Relaxed structures: Cd2SSe

In Cd2SSe at 2 GPa, every Cd atom was replaced by Zn, Ge or Sn. Each began in the structure of Cd2SSe, and the atoms and the lattice relaxed at 2 GPa within its symmetry.

Cd2SSe (P4/mmm), at 2 GPa, relaxed in LDA (VASP):
{"group": "P4/mmm", "cell": {"a": 3.841, "c": 5.438}, "sites": [["Cd", "1a", 0, 0, 0], ["Cd", "1d", 0.5, 0.5, 0.5], ["S", "1b", 0, 0, 0.5], ["Se", "1c", 0.5, 0.5, 0]]}

Zn2SSe (P4/mmm), at 2 GPa, relaxed in LDA (VASP):
{"group": "P4/mmm", "cell": {"a": 3.584, "c": 5.083}, "sites": [["S", "1b", 0, 0, 0.5], ["Se", "1c", 0.5, 0.5, 0], ["Zn", "1a", 0, 0, 0], ["Zn", "1d", 0.5, 0.5, 0.5]]}

Ge2SSe (P4/mmm), at 2 GPa, relaxed in LDA (VASP):
{"group": "P4/mmm", "cell": {"a": 3.799, "c": 5.373}, "sites": [["Ge", "1a", 0, 0, 0], ["Ge", "1d", 0.5, 0.5, 0.5], ["S", "1b", 0, 0, 0.5], ["Se", "1c", 0.5, 0.5, 0]]}

Sn2SSe (P4/mmm), at 2 GPa, relaxed in LDA (VASP):
{"group": "P4/mmm", "cell": {"a": 4.065, "c": 5.75}, "sites": [["S", "1b", 0, 0, 0.5], ["Se", "1c", 0.5, 0.5, 0], ["Sn", "1a", 0, 0, 0], ["Sn", "1d", 0.5, 0.5, 0.5]]}
